Relaxed structures: AgCuAl2

Films of AgCuAl2 with (11-20) faces were cut to different thicknesses. Each has the bulk's composition, and bare surfaces. Indices refer to the conventional cell of the ordered crystal (P-6m2). The in-plane lattice was held at the bulk's, and all atoms relaxed.

The (11-20) surface of AgCuAl2 (P-6m2), 4.3 Å film, relaxed in PBEsol:
12
Lattice="8.388 0 0 0 4.9358 0 0 0 15.8496" pbc="T T F"
Al 1.942 2.567 6.5
Al 6.446 2.567 6.5
Ag 4.194 3.981 6.524
Cu 0 4.022 6.738
Al 2.016 0.111 7.925
Al 6.372 0.111 7.925
Ag 4.194 1.546 7.925
Cu 0 1.575 7.925
Cu 0 4.022 9.112
Ag 4.194 3.981 9.326
Al 1.942 2.567 9.35
Al 6.446 2.567 9.35

The (11-20) surface of AgCuAl2 (P-6m2), 5.7 Å film, relaxed in PBEsol:
16
Lattice="8.388 0 0 0 4.9358 0 0 0 17.2744" pbc="T T F"
Ag 4.194 4.093 6.495
Al 1.984 2.678 6.633
Al 6.404 2.678 6.633
Cu 0 1.288 6.901
Al 2.013 0.192 7.765
Al 6.375 0.192 7.765
Ag 4.194 1.635 7.852
Cu 0 3.695 7.857
Cu 0 1.227 9.417
Ag 4.194 4.103 9.423
Al 2.013 2.66 9.509
Al 6.375 2.66 9.509
Cu 0 3.756 10.373
Al 1.984 0.211 10.641
Al 6.404 0.211 10.641
Ag 4.194 1.626 10.779

The (11-20) surface of AgCuAl2 (P-6m2), 7.1 Å film, relaxed in PBEsol:
20
Lattice="8.388 0 0 0 4.9358 0 0 0 18.6992" pbc="T T F"
Al 2.051 2.562 6.545
Al 6.337 2.562 6.545
Ag 4.194 4.027 6.481
Cu 0 1.336 7.18
Cu 0 3.708 7.423
Al 2.061 0.066 7.834
Al 6.327 0.066 7.834
Ag 4.194 1.565 7.879
Cu 0 0.281 9.35
Al 1.475 2.548 9.35
Al 6.913 2.548 9.35
Ag 4.194 3.972 9.35
Ag 4.194 1.565 10.821
Al 2.061 0.066 10.866
Al 6.327 0.066 10.866
Cu 0 3.708 11.276
Cu 0 1.336 11.519
Al 2.051 2.562 12.155
Al 6.337 2.562 12.155
Ag 4.194 4.027 12.218

The (11-20) surface of AgCuAl2 (P-6m2), 8.5 Å film, relaxed in PBEsol:
24
Lattice="8.388 0 0 0 4.9358 0 0 0 20.124" pbc="T T F"
Al 1.96 2.517 6.519
Al 6.428 2.517 6.519
Ag 4.194 3.992 6.46
Cu 0 3.784 7.198
Al 2.043 0.05 7.783
Al 6.345 0.05 7.783
Ag 4.194 1.583 7.797
Cu 0 1.444 7.984
Al 1.959 2.609 9.303
Al 6.429 2.609 9.303
Ag 4.194 4.116 9.352
Cu 0 4.344 9.552
Cu 0 1.876 10.573
Al 1.959 0.141 10.821
Al 6.429 0.141 10.821
Ag 4.194 1.648 10.772
Cu 0 3.912 12.14
Al 2.043 2.518 12.341
Al 6.345 2.518 12.341
Ag 4.194 4.051 12.327
Cu 0 1.316 12.926
Al 1.96 0.05 13.605
Al 6.428 0.05 13.605
Ag 4.194 1.524 13.664
